Relaxed structures: V2Pt3

Films of V2Pt3 with (110) faces were cut to different thicknesses. Each has the bulk's composition, and bare surfaces. Indices refer to the conventional cell of the ordered crystal (I4/mmm). On the cubic axes of the simpler crystal in which V and Pt aren't told apart, (110) is of the type {100}. The in-plane lattice was held at the bulk's, and all atoms relaxed.

The (110) surface of V2Pt3 (I4/mmm), 3.8 Å film, relaxed in r2SCAN:
10
Lattice="9.8869 -0.0003 0 -0.7435 3.7618 0 0 0 14.9063" pbc="T T F"
Pt 5.853 1.157 6.498
Pt 3.29 2.605 6.498
V 1.921 0.38 6.647
Pt -0.372 1.881 6.55
V 7.222 3.382 6.647
V 7.594 1.501 8.26
V 1.55 2.261 8.26
Pt 0 0 8.356
Pt 3.662 0.724 8.408
Pt 5.481 3.038 8.408

The (110) surface of V2Pt3 (I4/mmm), 3.8 Å film, relaxed in PBEsol:
10
Lattice="9.8128 -0.006 0 -0.7401 3.7446 0 0 0 14.9063" pbc="T T F"
Pt 5.789 1.144 6.51
Pt 3.284 2.594 6.51
V 1.91 0.378 6.647
Pt -0.37 1.872 6.559
V 7.162 3.361 6.647
Pt 0 0 8.347
V 7.532 1.489 8.259
V 1.54 2.25 8.259
Pt 3.654 0.722 8.396
Pt 5.419 3.016 8.396

The (110) surface of V2Pt3 (I4/mmm), 5.7 Å film, relaxed in r2SCAN:
15
Lattice="9.8869 -0.0003 0 -0.7435 3.7618 0 0 0 16.8126" pbc="T T F"
Pt 5.939 1.174 6.457
Pt 3.204 2.588 6.457
V 1.934 0.382 6.617
Pt -0.372 1.881 6.551
V 7.209 3.379 6.617
Pt 0 0 8.406
Pt 3.715 0.734 8.406
V 7.626 1.507 8.406
V 1.518 2.254 8.406
Pt 5.428 3.027 8.406
V 1.934 0.382 10.196
V 7.209 3.379 10.196
Pt -0.372 1.881 10.261
Pt 5.939 1.174 10.356
Pt 3.204 2.588 10.356

The (110) surface of V2Pt3 (I4/mmm), 5.7 Å film, relaxed in PBEsol:
15
Lattice="9.8128 -0.006 0 -0.7401 3.7446 0 0 0 16.8126" pbc="T T F"
Pt 5.837 1.154 6.488
Pt 3.236 2.585 6.488
V 1.918 0.379 6.615
Pt -0.37 1.872 6.567
V 7.155 3.36 6.615
Pt 0 0 8.406
Pt 3.68 0.727 8.406
V 7.564 1.495 8.406
V 1.509 2.244 8.406
Pt 5.393 3.011 8.406
V 1.918 0.379 10.197
Pt -0.37 1.872 10.246
V 7.155 3.36 10.197
Pt 5.837 1.154 10.324
Pt 3.236 2.585 10.324

The (110) surface of V2Pt3 (I4/mmm), 7.6 Å film, relaxed in r2SCAN:
20
Lattice="9.8869 -0.0003 0 -0.7435 3.7618 0 0 0 18.7189" pbc="T T F"
Pt 5.864 1.159 6.481
Pt 3.28 2.603 6.481
V 1.921 0.38 6.613
Pt -0.372 1.881 6.561
V 7.222 3.382 6.613
Pt 0 0 8.412
Pt 3.682 0.728 8.391
V 7.629 1.508 8.359
V 1.514 2.254 8.359
Pt 5.462 3.034 8.391
Pt 5.834 1.153 10.328
Pt -0.372 1.881 10.307
Pt 3.31 2.609 10.328
V 1.886 0.373 10.36
V 7.258 3.389 10.36
V 7.594 1.501 12.106
V 1.549 2.261 12.106
Pt 0 0 12.158
Pt 3.652 0.722 12.238
Pt 5.492 3.04 12.238

The (110) surface of V2Pt3 (I4/mmm), 7.6 Å film, relaxed in PBEsol:
20
Lattice="9.8128 -0.006 0 -0.7401 3.7446 0 0 0 18.7189" pbc="T T F"
Pt 5.792 1.145 6.508
Pt 3.28 2.594 6.508
V 1.904 0.376 6.614
Pt -0.37 1.872 6.577
V 7.168 3.362 6.614
Pt 0 0 8.414
Pt 3.656 0.723 8.399
V 7.568 1.496 8.369
V 1.505 2.243 8.369
Pt 5.417 3.016 8.399
V 1.875 0.371 10.35
Pt 5.787 1.144 10.32
Pt -0.37 1.872 10.305
Pt 3.286 2.595 10.32
V 7.198 3.368 10.35
Pt 0 0 12.142
V 7.538 1.49 12.105
V 1.534 2.249 12.105
Pt 3.65 0.721 12.211
Pt 5.422 3.017 12.211
